Ba4PtOI2 (P2/m)

This crystal was derived from Ba4PtSI2 (P2/m) by replacing S by O.

We optimised the atoms and lattice with plane-wave r2SCAN in VASP, keeping the symmetry. We then ran the hybrid HSE06 (VASP) on the result. For comparison we relaxed it with PBEsol (VASP) and the machine-learned potential MACE-MPA-0.

Computing times, on virtual CPUs of a shared Intel Xeon server
Method | k-points | One run
r2SCAN (VASP) | 5×8×5 | 3.9 min on 8 CPUs
PBEsol (VASP) | 5×8×5 | 2.2 min on 6 CPUs
mBEEF (VASP) | 5×8×5 | 8.5 min on 4 CPUs
HSE06 (VASP) | 4×8×4 | 19 min on 16 CPUs
MACE-MPA-0 | n/a | under 1 s on 1 CPU
One run is the wall time to compute the 8-atom cell from scratch, at fixed geometry with those k-points, plus any analysis of its bands, orbitals and charges, which differs between methods. HSE06 (VASP) takes its exact exchange from every second k-point along each axis.

A machine-learned potential finds that this structure, once disturbed, distorts and gains at least 49 meV per atom. The formation energy's elemental references include the I2 molecule. HSE06 tends to make a metal's bands too wide and its moments too large, so a GGA is often nearer to measurement. The density of states is a broadened average over interpolated bands, and can be 20% or more from the value at the Fermi level itself.

The crystal is monoclinic (P2/m). Its primitive cell in extended XYZ format, in Å:
8
Lattice="7.4039 0 -0.0973 0 4.5379 0 -2.2965 0 8.422" pbc="T T T"
O 3.702 2.269 -0.049
I -1.148 2.269 4.211
I 2.554 0 4.162
Ba 0.134 0 6.812
Ba 4.973 0 1.512
Ba 1.598 2.269 1.543
Ba 3.51 2.269 6.782
Pt 0 0 0

At 0 K, MACE-MPA-0 finds it unstable, with imaginary vibration at the zone centre (down to 69i cm⁻¹).

Property | r2SCAN | HSE06 | PBEsol | MACE-MPA-0
Formation energy (eV/atom) | −1.759 | n/a | −1.599 | −1.555
Volume per atom (Å³) | 35.24 | n/a | 33.29 | 35.98
Density of states at E_F (states/eV per atom) | 0.43 | 0.26 | 0.49 | n/a

It has no band gap in r2SCAN, and the states at the Fermi level are mainly Ba d and Pt p. It has none in HSE06 either.